Relaxed structures: BaLaPd2P2

In BaLaPd2P2, a fraction x of the Ba atoms was replaced by Ca. Every composition used one cell of 12 atoms with 2 of these sites, and the atoms and the lattice relaxed.

BaLaPd2P2 (C2/m), relaxed in r2SCAN (VASP):
{"group": "C2/m", "cell": {"a": 7.359, "b": 4.239, "c": 8.742, "beta": 90.01}, "sites": [["Ba", "2a", 0, 0, 0], ["La", "2c", 0, 0, 0.5], ["P", "4i", 0.1664, 0.5, 0.2732], ["Pd", "4i", 0.1664, 0.5, 0.7344]]}

BaLaPd2P2 (C2/m), relaxed in PBEsol (VASP):
{"group": "C2/m", "cell": {"a": 7.27, "b": 4.191, "c": 8.637, "beta": 90.01}, "sites": [["Ba", "2a", 0, 0, 0], ["La", "2c", 0, 0, 0.5], ["P", "4i", 0.1665, 0.5, 0.2741], ["Pd", "4i", 0.1665, 0.5, 0.7355]]}

CaLaPd2P2 (C2/m), relaxed in r2SCAN (VASP):
{"group": "C2/m", "cell": {"a": 7.239, "b": 4.169, "c": 8.135, "beta": 90.05}, "sites": [["Ca", "2a", 0, 0, 0], ["La", "2c", 0, 0, 0.5], ["P", "4i", 0.1662, 0.5, 0.252], ["Pd", "4i", 0.1666, 0.5, 0.7588]]}

CaLaPd2P2 (C2/m), relaxed in PBEsol (VASP):
{"group": "C2/m", "cell": {"a": 7.169, "b": 4.133, "c": 8.035, "beta": 90.03}, "sites": [["Ca", "2a", 0, 0, 0], ["La", "2c", 0, 0, 0.5], ["P", "4i", 0.1663, 0.5, 0.2533], ["Pd", "4i", 0.1667, 0.5, 0.7594]]}
